Relaxed structures: CoO

Biaxial strain was applied to CoO in the (110) plane. Positive strain is tensile. The atoms and the rest of the lattice relaxed, so that the only stress is the imposed one.

CoO (Fm-3m), spin-polarized, not the ground state, relaxed in SOGGA (VASP):
{"group": "Fm-3m", "cell": {"a": 4.15}, "sites": [["Co", "4a", 0, 0, 0], ["O", "4b", 0, 0, 0.5]]}

CoO (Fm-3m), -1.6% biaxial strain in the (110) plane, spin-polarized, not the ground state, relaxed in PBEsol (VASP):
{"group": "Immm", "cell": {"a": 2.894, "b": 3.045, "c": 4.093}, "sites": [["Co", "2a", 0, 0, 0], ["O", "2c", 0, 0, 0.5]]}

CoO (Fm-3m), -1.6% biaxial strain in the (110) plane, spin-polarized, not the ground state, relaxed in SOGGA (VASP):
{"group": "Immm", "cell": {"a": 2.887, "b": 3.04, "c": 4.083}, "sites": [["Co", "2a", 0, 0, 0], ["O", "2c", 0, 0, 0.5]]}

CoO (Fm-3m), -0.8% biaxial strain in the (110) plane, spin-polarized, not the ground state, relaxed in PBEsol (VASP):
{"group": "Immm", "cell": {"a": 2.917, "b": 3.0, "c": 4.126}, "sites": [["Co", "2a", 0, 0, 0], ["O", "2c", 0, 0, 0.5]]}

CoO (Fm-3m), -0.8% biaxial strain in the (110) plane, spin-polarized, not the ground state, relaxed in SOGGA (VASP):
{"group": "Immm", "cell": {"a": 2.911, "b": 2.994, "c": 4.116}, "sites": [["Co", "2a", 0, 0, 0], ["O", "2c", 0, 0, 0.5]]}

CoO (Fm-3m), +0.8% biaxial strain in the (110) plane, spin-polarized, not the ground state, relaxed in PBEsol (VASP):
{"group": "Immm", "cell": {"a": 2.883, "b": 2.965, "c": 4.192}, "sites": [["Co", "2a", 0, 0, 0], ["O", "2c", 0, 0, 0.5]]}

CoO (Fm-3m), +0.8% biaxial strain in the (110) plane, spin-polarized, not the ground state, relaxed in SOGGA (VASP):
{"group": "Immm", "cell": {"a": 2.874, "b": 2.958, "c": 4.183}, "sites": [["Co", "2a", 0, 0, 0], ["O", "2c", 0, 0, 0.5]]}

CoO (Fm-3m), +1.6% biaxial strain in the (110) plane, spin-polarized, not the ground state, relaxed in PBEsol (VASP):
{"group": "Immm", "cell": {"a": 2.838, "b": 2.988, "c": 4.226}, "sites": [["Co", "2a", 0, 0, 0], ["O", "2c", 0, 0, 0.5]]}

CoO (Fm-3m), +1.6% biaxial strain in the (110) plane, spin-polarized, not the ground state, relaxed in SOGGA (VASP):
{"group": "Immm", "cell": {"a": 2.829, "b": 2.981, "c": 4.216}, "sites": [["Co", "2a", 0, 0, 0], ["O", "2c", 0, 0, 0.5]]}

CoO (Fm-3m), +1.6% biaxial strain in the (110) plane, other dimensions held, spin-polarized, not the ground state, relaxed in PBEsol (VASP):
{"group": "Immm", "cell": {"a": 2.941, "b": 2.988, "c": 4.226}, "sites": [["Co", "2a", 0, 0, 0], ["O", "2c", 0, 0, 0.5]]}

CoO (Fm-3m), +1.6% biaxial strain in the (110) plane, other dimensions held, spin-polarized, not the ground state, relaxed in SOGGA (VASP):
{"group": "Immm", "cell": {"a": 2.934, "b": 2.981, "c": 4.216}, "sites": [["Co", "2a", 0, 0, 0], ["O", "2c", 0, 0, 0.5]]}
